HfZrTiS3Se3 (Cm)

HfZrTiS3Se3 was built from HfZr2S3Se3 (Cm; itself made from ZrS2 by substitution) by replacing 50% of the Zr by Ti in an ordered pattern.

How was it computed?
Structure relaxed by HSE06+D3 in the program VASP. Also run on that structure: r2SCAN (VASP). Relaxed separately: r2SCAN+D3(BJ) (VASP).

Computing times, on virtual CPUs of a shared Intel Xeon server
Method | k-points | One run
HSE06+D3 (VASP) | 4×3×4 | 14 min on 16 CPUs
r2SCAN+D3(BJ) (VASP) | 8×5×8 | 3.5 min on 6 CPUs
r2SCAN (VASP) | 8×5×8 | 7.8 min on 2 CPUs
LC-ωPBE (VASP) | 4×3×4 | 11 min on 16 CPUs
One run is the wall time to compute the 9-atom cell from scratch, at fixed geometry with those k-points, plus any analysis of its bands, orbitals and charges, which differs between methods. Semilocal runs correct the energies, forces and stresses of HSE06+D3 (VASP) and LC-ωPBE (VASP) for a coarse k-mesh, and a single run's time leaves them out.

The formation energy's elemental references include the S8 molecule. HSE06+D3 (VASP): In tests on layered crystals, this functional mostly had a layer's own lattice within 1%, but put the layers 2 to 3% too far apart. The HSE06+D3 k-mesh is coarse, which can put its gap about 0.05 eV off.

Where are the atoms?
The crystal is monoclinic, Cm (No. 8), with a = 18.804 Å, b = 3.624 Å, c = 6.122 Å, β = 90.1°. Its sites are S 2a (0.8933, 0, 0.767), 2a (0.2240, 0, 0.755), 2a (0.5490, 0, 0.772); Se 2a (0.4487, 0, 0.245), 2a (0.7782, 0, 0.252), 2a (0.1069, 0, 0.247); Ti 2a (0.9998, 0, 0.992); Zr 2a (0.6648, 0, 0.981); Hf 2a (0.3354, 0, 0.989).

What does the calculation predict?
Property | Method and value
Band gap (eV) | HSE06+D3 gives 0.90, r2SCAN+D3(BJ) gives 0.44, r2SCAN gives 0.43
Formation energy (eV/atom) | r2SCAN+D3(BJ) gives −1.618
Volume per atom (Å³) | HSE06+D3 gives 23.18, r2SCAN+D3(BJ) gives 22.74
Harmonic-mean hole mass (m_e) | r2SCAN+D3(BJ) gives 0.27

In HSE06+D3 the gap is indirect; the valence edge is mainly Se p and S p. LC-ωPBE typically makes a semiconductor's gap 4.5 eV too wide. The hybrid LC-ωPBE in the program VASP disagrees on the band gap, giving 5.63 eV. Rev-vdW-DF2 in the program VASP disagrees on the band gap, giving 0.06 eV.

What is known of its stability?
Its HSE06+D3 energy of mixing from HfZr2S3Se3 and HfTi2S3Se3 in the Cm structure is +8 meV/atom.